Crystal record: Mg4AlInB12 (Immm)

Mg4AlInB12 was modelled from Mg2AlB6 (P6/mmm; itself made from MgB2 by substitution) by replacing 50% of the Al by In in an ordered pattern.

Structure relaxed by PBEsol in the program VASP. Relaxed separately: the machine-learned potential PET-OMAD-S.

Computing times, on virtual CPUs of a shared server
Method | k-points | One run
PBEsol (VASP) | 10×10×10 | 4.7 min on 4 CPUs
r2SCAN (VASP) | 10×10×10 | 5.9 min on 8 CPUs
PET-OMAD-S | n/a | under 1 s on 1 CPU
One run is the wall time to compute the 18-atom cell from scratch, at fixed geometry with those k-points, plus any analysis of its bands, orbitals and charges, which differs between methods.

The density of states is a broadened average over interpolated bands, and can be 20% or more from the value at the Fermi level itself.

The crystal is orthorhombic (Immm). Its primitive cell in POSCAR format:
Mg4AlInB12
1.0
-3.0846 0 0
0 5.3399 0
1.5423 -2.6699 -10.4317
B Mg In Al
12 4 1 1
Direct
0.0823 0.7454 0.1645
0.5838 0.2546 0.1676
0.5838 0.913 0.1676
0.0823 0.4191 0.1645
0.4162 0.087 0.8324
0.9177 0.5809 0.8355
0.9177 0.2546 0.8355
0.4162 0.7454 0.8324
0.2502 0.9181 0.5003
0.7498 0.4177 0.4997
0.7498 0.0819 0.4997
0.2502 0.5823 0.5003
0.6681 0.6681 0.3361
0.1678 0.1678 0.3355
0.8322 0.8322 0.6645
0.3319 0.3319 0.6639
0 0 0
0.5 0.5 0

At 0 K, PET-OMAD-S finds no imaginary vibration in a supercell of 72 atoms. Its PBEsol energy of mixing from Mg2AlB6 and Mg2InB6 in the P6/mmm structure is +26 meV/atom.

Method | Formation energy (eV/atom) | Volume per atom (Å³) | Bulk modulus (GPa) | Density of states within 0.4 eV of E_F (states/eV per atom)
PBEsol | −0.011 | 9.55 | n/a | 0.17
PET-OMAD-S | 0.011 | 9.56 | 164 | n/a

It has no band gap in PBEsol, and the states at the Fermi level are mainly B p.